Relaxed structures: In3B2As4Sb

In In3B2As4Sb, one As atom in 16 (site 2 of 4) was replaced by S, Ge or Se. All runs used one cell of 40 atoms, in which the atoms and the lattice relaxed.

In3B2As4Sb (P1), relaxed in r2SCAN:
40
Lattice="-1.5206 -7.9241 5.4353 1.5238 -7.932 -5.4457 9.0364 1.9838 5.5221" pbc="T T T"
As 2.92 -9.914 -1.782
As 2.919 -5.95 -1.779
As 6.367 -5.951 -1.394
B 2.422 -11.888 -0.7
B 2.421 -7.924 -0.697
B 2.42 -3.96 -0.695
As 0.399 -11.89 -0.203
As 0.398 -7.926 -0.2
As 0.397 -3.962 -0.198
In 6.055 -7.933 0.228
In 6.054 -3.969 0.231
In -0.024 -13.873 1.422
Sb 3.509 -11.894 1.36
In -0.025 -9.909 1.425
Sb 3.508 -7.93 1.362
In -0.026 -5.945 1.427
Sb 3.507 -3.966 1.365
In -0.027 -1.981 1.43
As 7.976 -7.925 1.957
As 7.975 -3.961 1.96
B 3.271 -13.874 2.654
B 3.27 -9.91 2.657
B 3.269 -5.946 2.659
B 3.269 -1.982 2.662
In 7.462 -9.908 3.51
In 7.461 -5.944 3.513
In 7.46 -1.98 3.515
As 1.397 -9.91 3.658
As 1.397 -5.946 3.661
As 4.845 -9.911 4.044
As 4.844 -5.947 4.047
As 4.844 -1.983 4.049
B 0.899 -7.92 4.743
As -1.124 -7.922 5.24
In 4.533 -7.929 5.669
In 4.532 -3.965 5.671
Sb 1.986 -7.926 6.803
As 6.453 -7.921 7.397
As 6.453 -3.957 7.4
In 5.939 -5.94 8.953

In3B2As4Sb (P1), relaxed in PBEsol:
40
Lattice="-1.5161 -7.851 5.4125 1.5152 -7.858 -5.4229 9.0025 1.9678 5.5002" pbc="T T T"
As 2.912 -9.82 -1.759
As 2.912 -5.893 -1.756
As 6.332 -5.898 -1.4
B 2.425 -11.777 -0.71
B 2.425 -7.85 -0.707
B 2.425 -3.923 -0.705
As 0.407 -11.778 -0.211
As 0.407 -7.851 -0.208
As 0.408 -3.924 -0.205
In 6.015 -7.861 0.236
In 6.015 -3.934 0.239
In -0.014 -13.742 1.426
Sb 3.473 -11.784 1.358
In -0.013 -9.815 1.429
Sb 3.474 -7.856 1.361
In -0.013 -5.888 1.431
Sb 3.474 -3.929 1.363
In -0.013 -1.96 1.434
As 7.948 -7.848 1.938
As 7.949 -3.921 1.941
B 3.247 -13.744 2.64
B 3.247 -9.817 2.643
B 3.247 -5.89 2.645
B 3.248 -1.963 2.648
In 7.426 -9.812 3.508
In 7.427 -5.885 3.51
In 7.427 -1.958 3.513
As 1.396 -9.817 3.659
As 1.396 -5.89 3.662
As 4.816 -9.821 4.015
As 4.816 -5.894 4.018
As 4.817 -1.967 4.021
B 0.909 -7.846 4.71
As -1.108 -7.847 5.21
In 4.499 -7.857 5.654
In 4.499 -3.93 5.657
Sb 1.958 -7.853 6.778
As 6.433 -7.845 7.356
As 6.433 -3.917 7.359
In 5.911 -5.881 8.928

S substituting for As (site 2 of 4) in In3B2As4Sb (P1), 1 in 16, relaxed in r2SCAN:
40
Lattice="-1.5103 -7.9397 5.4185 1.5079 -7.9301 -5.4055 9.0682 1.9805 5.5206" pbc="T T T"
As 2.913 -9.918 -1.726
As 2.91 -5.947 -1.737
As 6.38 -5.944 -1.355
B 2.435 -11.903 -0.694
B 2.449 -7.931 -0.705
B 2.424 -3.935 -0.682
As 0.408 -11.879 -0.2
As 0.424 -7.961 -0.191
As 0.385 -3.969 -0.195
In 6.041 -7.93 0.264
In 6.054 -3.95 0.251
In -0.007 -13.868 1.436
Sb 3.5 -11.918 1.386
Sb 3.49 -7.943 1.386
In -0.001 -5.959 1.427
Sb 3.505 -3.962 1.382
In 0.005 -1.978 1.432
In -0.016 -9.921 1.459
S 7.995 -7.931 1.972
As 8.001 -4.013 1.958
B 3.272 -13.898 2.687
B 3.271 -9.926 2.667
B 3.27 -5.956 2.66
B 3.27 -1.976 2.67
In 7.485 -9.916 3.543
In 7.487 -2.003 3.511
In 7.485 -5.951 3.564
As 1.405 -9.926 3.686
As 1.403 -5.962 3.674
As 4.862 -9.904 4.038
As 4.856 -5.984 4.035
As 4.866 -1.993 4.057
B 0.912 -7.954 4.731
As -1.127 -7.93 5.219
In 4.533 -7.942 5.687
In 4.539 -3.988 5.656
Sb 1.984 -7.946 6.799
As 6.483 -7.94 7.386
As 6.494 -3.934 7.354
In 5.979 -5.929 8.922

S substituting for As (site 2 of 4) in In3B2As4Sb (P1), 1 in 16, relaxed in PBEsol:
40
Lattice="-1.5086 -7.8665 5.4074 1.4983 -7.8433 -5.3764 9.0347 1.9588 5.4976" pbc="T T T"
As 2.904 -9.816 -1.699
As 2.904 -5.882 -1.711
As 6.347 -5.881 -1.352
B 2.428 -11.78 -0.678
B 2.445 -7.851 -0.694
B 2.42 -3.897 -0.674
As 0.408 -11.755 -0.194
As 0.43 -7.882 -0.186
As 0.39 -3.928 -0.198
In 6.009 -7.843 0.284
In 6.016 -3.902 0.259
Sb 3.467 -11.801 1.399
Sb 3.459 -7.867 1.393
In 0.009 -5.895 1.436
Sb 3.475 -3.926 1.387
In 0.003 -1.953 1.438
In -0.003 -13.722 1.455
In -0.01 -9.818 1.476
As 7.975 -3.981 1.939
S 7.965 -7.85 1.961
B 3.25 -13.759 2.69
B 3.249 -9.829 2.665
B 3.25 -5.9 2.653
B 3.252 -1.959 2.66
In 7.449 -9.811 3.538
In 7.454 -1.989 3.503
In 7.45 -5.895 3.563
As 1.403 -9.83 3.697
As 1.402 -5.906 3.679
As 4.834 -9.805 4.023
As 4.828 -5.932 4.016
As 4.84 -1.976 4.033
B 0.912 -7.877 4.721
As -1.117 -7.853 5.202
In 4.506 -3.952 5.64
In 4.5 -7.864 5.684
Sb 1.956 -7.875 6.787
As 6.473 -3.902 7.312
As 6.46 -7.867 7.36
In 5.949 -5.869 8.9

Ge substituting for As (site 2 of 4) in In3B2As4Sb (P1), 1 in 16, relaxed in r2SCAN:
40
Lattice="-1.5383 -7.8688 5.4263 1.5199 -7.8839 -5.453 9.0825 1.9894 5.5238" pbc="T T T"
As 2.931 -9.846 -1.797
As 2.929 -5.908 -1.794
As 6.379 -5.919 -1.407
B 2.413 -11.816 -0.712
B 2.413 -7.877 -0.703
B 2.428 -3.944 -0.71
As 0.39 -11.816 -0.23
As 0.39 -7.85 -0.22
As 0.415 -3.915 -0.209
In 6.083 -3.951 0.249
In 6.095 -7.884 0.27
Sb 3.516 -11.808 1.345
Sb 3.522 -7.872 1.346
In -0.058 -13.786 1.407
In -0.038 -9.837 1.403
In -0.048 -5.889 1.425
Sb 3.521 -3.939 1.353
In -0.067 -1.966 1.455
Ge 8.026 -7.848 1.913
As 8.008 -3.916 1.971
B 3.263 -13.782 2.643
B 3.263 -9.845 2.66
B 3.27 -5.905 2.666
B 3.283 -1.973 2.667
In 7.476 -9.773 3.48
In 7.483 -5.946 3.495
In 7.491 -1.943 3.538
As 1.388 -9.837 3.638
As 1.395 -5.895 3.649
As 4.851 -9.85 4.027
As 4.855 -5.877 4.035
As 4.863 -1.945 4.035
B 0.892 -7.86 4.725
As -1.122 -7.875 5.225
In 4.541 -7.866 5.659
In 4.554 -3.914 5.689
Sb 1.989 -7.867 6.786
As 6.48 -7.852 7.373
As 6.479 -3.916 7.415
In 5.951 -5.899 8.969

Ge substituting for As (site 2 of 4) in In3B2As4Sb (P1), 1 in 16, relaxed in PBEsol:
40
Lattice="-1.5277 -7.7736 5.419 1.5109 -7.7817 -5.4355 9.0434 1.96 5.5155" pbc="T T T"
As 2.925 -9.722 -1.765
As 2.919 -5.836 -1.77
As 6.338 -5.846 -1.416
B 2.419 -11.666 -0.709
B 2.416 -7.778 -0.699
B 2.433 -3.897 -0.714
As 0.397 -11.666 -0.226
As 0.394 -7.749 -0.219
As 0.424 -3.863 -0.212
In 6.044 -7.787 0.275
In 6.044 -3.903 0.261
Sb 3.482 -11.663 1.35
In -0.042 -13.614 1.428
In -0.02 -9.711 1.425
Sb 3.485 -7.777 1.353
In -0.034 -5.811 1.443
Sb 3.487 -3.894 1.352
In -0.037 -1.939 1.471
Ge 8.002 -7.75 1.873
As 7.975 -3.888 1.964
B 3.243 -13.612 2.637
B 3.249 -9.724 2.654
B 3.254 -5.835 2.658
B 3.263 -1.954 2.653
In 7.442 -9.627 3.509
In 7.446 -5.896 3.519
In 7.456 -1.926 3.548
As 1.394 -9.717 3.653
As 1.399 -5.824 3.66
As 4.827 -9.73 4.013
As 4.828 -5.807 4.02
As 4.834 -1.926 4.01
B 0.907 -7.767 4.711
As -1.104 -7.779 5.21
In 4.506 -7.771 5.663
In 4.527 -3.866 5.692
Sb 1.962 -7.776 6.778
As 6.458 -7.761 7.35
As 6.455 -3.852 7.401
In 5.924 -5.829 8.969

Se substituting for As (site 2 of 4) in In3B2As4Sb (P1), 1 in 16, relaxed in r2SCAN:
40
Lattice="-1.5128 -7.9546 5.4247 1.5107 -7.9432 -5.4089 9.1007 1.9828 5.5298" pbc="T T T"
As 2.932 -9.937 -1.721
As 2.925 -5.96 -1.739
As 6.397 -5.947 -1.368
B 2.443 -11.926 -0.69
B 2.45 -7.938 -0.698
B 2.439 -3.959 -0.688
As 0.416 -11.909 -0.184
As 0.423 -7.964 -0.181
As 0.4 -3.987 -0.204
In 6.002 -7.944 0.213
In 6.07 -3.966 0.262
In -0.006 -13.902 1.448
Sb 3.509 -11.935 1.389
Sb 3.488 -7.956 1.396
In -0.005 -5.962 1.439
Sb 3.516 -3.977 1.381
In 0.087 -1.982 1.413
In -0.013 -9.936 1.459
Se 8.03 -7.947 1.966
As 8.029 -4.004 1.963
B 3.284 -13.919 2.685
B 3.277 -9.946 2.675
B 3.279 -5.961 2.67
B 3.287 -1.987 2.67
In 7.519 -1.995 3.517
In 7.495 -9.993 3.601
In 7.492 -5.902 3.613
As 1.411 -9.945 3.689
As 1.411 -5.968 3.678
As 4.886 -2.007 4.048
As 4.863 -9.93 4.056
As 4.86 -5.984 4.054
B 0.925 -7.957 4.732
As -1.114 -7.937 5.216
In 4.554 -7.955 5.696
In 4.551 -3.984 5.676
Sb 1.999 -7.961 6.803
As 6.514 -7.957 7.389
As 6.516 -3.959 7.37
In 6.005 -5.957 8.934

Se substituting for As (site 2 of 4) in In3B2As4Sb (P1), 1 in 16, relaxed in PBEsol:
40
Lattice="-1.5104 -7.8831 5.4131 1.5001 -7.8577 -5.379 9.0676 1.9616 5.5078" pbc="T T T"
As 2.924 -9.836 -1.69
As 2.918 -5.897 -1.712
As 6.364 -5.884 -1.366
B 2.436 -11.805 -0.674
B 2.447 -7.861 -0.686
B 2.435 -3.919 -0.681
As 0.416 -11.788 -0.176
As 0.429 -7.886 -0.175
As 0.405 -3.946 -0.207
In 5.967 -7.86 0.229
In 6.032 -3.921 0.271
Sb 3.474 -11.82 1.402
Sb 3.456 -7.882 1.405
In 0.005 -5.898 1.449
Sb 3.485 -3.941 1.386
In 0.09 -1.957 1.42
In -0.004 -13.758 1.468
In -0.006 -9.835 1.477
As 8.001 -3.973 1.948
Se 7.999 -7.866 1.954
B 3.261 -13.783 2.688
B 3.256 -9.851 2.674
B 3.26 -5.906 2.663
B 3.27 -1.97 2.66
In 7.487 -1.977 3.508
In 7.46 -9.887 3.599
In 7.457 -5.847 3.617
As 1.409 -9.85 3.701
As 1.411 -5.914 3.685
As 4.835 -9.836 4.042
As 4.831 -5.933 4.036
As 4.862 -1.991 4.024
B 0.926 -7.883 4.723
As -1.104 -7.861 5.197
In 4.518 -7.881 5.691
In 4.519 -3.947 5.661
Sb 1.97 -7.892 6.792
As 6.496 -3.927 7.329
As 6.49 -7.885 7.358
In 5.977 -5.9 8.911
